Monoclinic WTa2Al8 from first principles

WTa2Al8 was built from WMo2Al8 (C2/m) by replacing Mo by Ta.

Structure relaxed by r2SCAN in the program VASP. Also run on that structure: optPBE-vdW (VASP). Relaxed separately: PBEsol (Quantum ESPRESSO) and the machine-learned potential PET-MAD-S 1.6.

Computing times, on virtual CPUs of a shared Intel Xeon server
Method | k-points | One run
r2SCAN (VASP) | 10×10×4 | not given
r2SCAN (GPAW) | 10×10×4 | 5.7 min on 8 CPUs
PBEsol (Quantum ESPRESSO) | 10×10×4 | not given
optPBE-vdW (VASP) | 10×10×4 | not given
PET-MAD-S 1.6 | n/a | under 1 s on 1 CPU
One run is the wall time to compute the 11-atom cell from scratch, at fixed geometry with those k-points, plus any analysis of its bands, orbitals and charges, which differs between methods.

optPBE-vdW is a nonlocal van der Waals functional whose exchange was fitted to molecular dimers. The density of states is a broadened average over interpolated bands, and can be 20% or more from the value at the Fermi level itself.

The crystal is monoclinic (C2/m). Its primitive cell in extended XYZ format, in Å:
11
Lattice="4.6448 -1.8903 -0.041 4.6448 1.8903 -0.041 -1.9999 0 9.7239" pbc="T T T"
Al 1.214 0 2.626
Al 6.076 0 7.016
Al 0.683 0 8.834
Al 6.607 0 0.808
Al 2.297 0 5.288
Al 4.992 0 4.354
Al 3.952 0 1.712
Al 3.337 0 7.93
Ta -0.48 0 6.284
Ta 7.769 0 3.358
W 0 0 0

At 0 K, PET-MAD-S 1.6 finds no imaginary vibration in a supercell of 44 atoms.

Property | r2SCAN | PBEsol | PET-MAD-S 1.6 | optPBE-vdW
Formation energy (eV/atom) | −0.244 | −0.199 | −0.265 | n/a
Volume per atom (Å³) | 15.49 | 15.43 | 15.43 | n/a
Bulk modulus (GPa) | n/a | n/a | 136 | n/a
Density of states within 0.4 eV of E_F (states/eV per atom) | 0.36 | 0.40 | n/a | 0.40

It has no band gap in r2SCAN. The force field EAM has no result, as it relaxes the crystal to another structure.